Trigonal ScPd4AuZn2 from first principles

ScPd4AuZn2 was built from TiPd4AuZn2 (R-3m; itself made from TiPd2Zn by substitution) by replacing Ti by Zr, then replacing Zr by Sc.

Method
We optimised the atoms and lattice with plane-wave PBE, keeping the symmetry. For comparison we relaxed it with the machine-learned potential SevenNet-l3i5.

Computing times, on virtual CPUs of a shared Intel Xeon (Granite Rapids) server
Method | k-points | One run
PBE | 9×9×9 | 1.7 min on 1 CPU
r2SCAN | 9×9×9 | 2.8 min on 2 CPUs
SevenNet-l3i5 | n/a | under 1 s on 1 CPU
One run is the wall time to compute the 8-atom cell from scratch, at fixed geometry with those k-points, plus any analysis of its bands, orbitals and charges, which differs between methods.

A machine-learned potential finds that this structure, once disturbed, distorts and gains at least 32 meV per atom. The density of states is a broadened average over interpolated bands, and can be 20% or more from the value at the Fermi level itself.

Structure
The crystal is trigonal (R-3m). Its primitive cell in extended XYZ format, in Å:
8
Lattice="2.2315 3.8651 0 -2.2315 3.8651 0 0 -2.5767 7.3739" pbc="T T T"
Sc 0 2.577 3.687
Zn 0 0 5.562
Zn 0 5.153 1.812
Pd 0 2.577 6.344
Pd 0 2.577 1.03
Pd 0 0 2.777
Pd 0 5.153 4.596
Au 0 0 0

Stability
At 0 K, PBE finds no imaginary vibration at the zone centre, though SevenNet-l3i5 finds almost no stiffness against one strain.

Properties
Formation energy (eV/atom): PBE gives −0.572, SevenNet-l3i5 gives −0.606
Volume per atom (Å³): PBE gives 15.90, SevenNet-l3i5 gives 15.86
Density of states at E_F (states/eV per atom): PBE gives 0.47
Highest phonon at Γ (cm⁻¹): PBE gives 235, SevenNet-l3i5 gives 214

It has no band gap in PBE.